Trigonal HgBe4S2Te3 from first principles

HgBe4S2Te3 was modelled from HgZn4S2Te3 (R3m; itself made from ZnTe by substitution) by replacing Zn by Be.

r2SCAN: meta-GGA DFT (our DFT code), gave the structure
HSE06: hybrid DFT (our DFT code), at the r2SCAN geometry
PBEsol: plane-wave DFT (our DFT code), relaxed for itself

Computing times, on virtual CPUs of a shared AMD EPYC server
Method | k-points | One run
r2SCAN (our DFT code) | 9×9×9 | 2.2 min on 1 CPU
r2SCAN (VASP) | 9×9×9 | not given
PBEsol (our DFT code) | 9×9×9 | 88 s on 1 CPU
r2SCAN+rVV10 (our DFT code) | 9×9×9 | 98 s on 1 CPU
MS0 (VASP) | 9×9×9 | not given
HSE06 (our DFT code) | 5×5×5 | 60 s on 4 CPUs
HISS (our DFT code) | 5×5×5 | 60 s on 4 CPUs
One run is the wall time to compute the 10-atom cell from scratch, at fixed geometry with those k-points, plus any analysis of its bands, orbitals and charges, which differs between methods.

A machine-learned potential finds that this structure, once disturbed, distorts and gains at least 9 meV per atom. Spin-orbit coupling is left out of the properties listed below, though the crystal holds Hg and Te. The formation energy's elemental references include the S8 molecule. The density of states is a broadened average over interpolated bands, and can be 20% or more from the value at the Fermi level itself.

The crystal is trigonal (R3m). Its primitive cell in fractional coordinates:
a, b, c = 3.893, 3.893, 16.458 Å; α, β, γ = 96.79°, 96.79°, 60°
S 0.4461 0.4461 0.3382
S 0.6566 0.6566 0.9699
Be 0.6991 0.6991 0.0974
Be 0.1004 0.1004 0.3011
Be 0.4887 0.4887 0.466
Be 0.311 0.311 0.933
Te 0.0509 0.0509 0.1526
Te 0.84 0.84 0.5201
Te 0.2616 0.2616 0.7849
Hg 0.8956 0.8956 0.6867

Method | Band gap (eV) | Formation energy (eV/atom) | Volume per atom (Å³) | Density of states at E_F (states/eV per atom)
r2SCAN | 0.24 | −0.494 | 21.40 | n/a
HSE06 | 0.54 | n/a | n/a | n/a
PBEsol | 0.00 | −0.401 | 20.76 | 0.11

The r2SCAN gap is so narrow that the bands may be crossed or inverted. The hybrid HISS in our DFT code disagrees on the band gap, giving 0.79 eV.

At 0 K, the machine-learned potential MACE-MPA-0 finds a vibration that is very soft or unstable.